Relaxed structures: CdSnSb2

The outermost plane of Sb on both faces of a (11-20) film of CdSnSb2 was replaced by P or As. The film has 12 atoms in its cell. They relaxed, at the in-plane lattice that an earlier step gave it.

A (11-20) film of CdSnSb2, about 7 Å thick (on the ordered crystal's own axes), relaxed in PBE (VASP):
12
Lattice="8.057 0.0001 0 -2.7452 7.6692 0 0 0 17.7029" pbc="T T F"
Sb -1.416 6.769 6.14
Sb 3.972 2.855 6.372
Cd 6.536 4.074 7.008
Sn 3.707 0.139 7.166
Sb 0.025 2.623 8.851
Sn 2.708 3.612 8.851
Sb 2.99 6.564 8.851
Cd -2.151 7.461 8.851
Sn 3.707 0.139 10.537
Cd 6.536 4.074 10.695
Sb 3.972 2.855 11.33
Sb -1.416 6.769 11.563

A (11-20) film of CdSnSb2, about 7 Å thick (on the ordered crystal's own axes), with P for the outermost Sb, relaxed in PBE (VASP):
12
Lattice="8.057 0.0001 0 -2.7452 7.6692 0 0 0 18.4228" pbc="T T F"
Sb 3.99 2.841 6.754
P -1.289 6.762 6.822
Cd -1.509 4.244 7.406
Sn 3.651 0.064 7.455
Sb -0.048 2.599 9.211
Sn 2.632 3.56 9.211
Sb 2.927 6.515 9.211
Cd -2.14 7.436 9.211
Sn 3.651 0.064 10.967
Cd -1.509 4.244 11.016
P -1.289 6.762 11.6
Sb 3.99 2.841 11.669

A (11-20) film of CdSnSb2, about 7 Å thick (on the ordered crystal's own axes), with As for the outermost Sb, relaxed in PBE (VASP):
12
Lattice="8.057 0.0001 0 -2.7452 7.6692 0 0 0 18.4228" pbc="T T F"
Sb 3.985 2.846 6.748
As -1.333 6.771 6.701
Cd 6.539 4.187 7.396
Sn 3.678 0.091 7.475
Sb -0.027 2.6 9.211
Sn 2.651 3.577 9.211
Sb 2.948 6.53 9.211
Cd -2.138 7.437 9.211
Sn 3.678 0.091 10.948
Cd 6.539 4.187 11.027
Sb 3.985 2.846 11.674
As -1.333 6.771 11.721
